Crystal record: Ti7C2N5 (R-3m)

The starting structure is that of TiN (Fm-3m), with 2/7 of the N replaced by C in one ordered arrangement.

Structure relaxed by r2SCAN in our DFT code. Relaxed separately: PBEsol (our DFT code), the machine-learned potential PET-OMat-S and the hybrid HSE06 (our DFT code).

Computing times, on virtual CPUs of a shared AMD EPYC server
Method | k-points | One run
r2SCAN (our DFT code) | 12×12×12 | 2.5 min on 1 CPU
r2SCAN (VASP) | 12×12×12 | not given
PBEsol (our DFT code) | 12×12×12 | 2 min on 1 CPU
rSCAN (VASP) | 12×12×12 | not given
MS-B86bl (VASP) | 12×12×12 | not given
HSE06 (our DFT code) | 11×11×11 | 62 s on 16 CPUs
HISS (our DFT code) | 11×11×11 | 98 s on 16 CPUs
PET-OMat-S | n/a | under 1 s on 1 CPU
PBEsol+DMFT (w2dynamics) | 12×12×12 | not given
One run is the wall time to compute the 14-atom cell from scratch, at fixed geometry with those k-points, plus any analysis of its bands, orbitals and charges, which differs between methods. DMFT's k-points and times are for primitive cells, which can have fewer atoms, and one run covers its bands and all the iterations of its loop.

The formation energy's elemental references include diamond-cubic C. HSE06 tends to make a metal's bands too wide and its moments too large, so a GGA is often nearer to measurement. The density of states is a broadened average over interpolated bands, and can be 20% or more from the value at the Fermi level itself.

Method | Formation energy (eV/atom) | Bulk modulus (GPa) | Density of states within 0.4 eV of E_F (states/eV per atom) | Shear modulus (GPa)
r2SCAN | −1.713 | n/a | 0.36 | n/a
PBEsol | −1.659 | 291 | 0.35 | 204
PET-OMat-S | −1.544 | 260 | n/a | 169
HSE06 | −1.633 | n/a | 0.28 | n/a

The tight-binding model GFN1-xTB disagrees on the shear modulus, giving 111 GPa.

At 0 K, PBEsol finds no imaginary vibration at the zone centre.

The crystal is trigonal (R-3m). Its primitive cell in fractional coordinates:
a, b, c = 3.011, 3.011, 17.312 Å; α, β, γ = 94.99°, 94.99°, 60°
C 0.0716 0.0716 0.2148
C 0.9284 0.9284 0.7852
N 0.2136 0.2136 0.6407
N 0.5 0.5 0.5
N 0.7864 0.7864 0.3593
N 0.3565 0.3565 0.0696
N 0.6435 0.6435 0.9304
Ti 0.5716 0.5716 0.7147
Ti 0.8567 0.8567 0.57
Ti 0.1433 0.1433 0.43
Ti 0.4284 0.4284 0.2853
Ti 0.7145 0.7145 0.1436
Ti 0 0 0
Ti 0.2855 0.2855 0.8564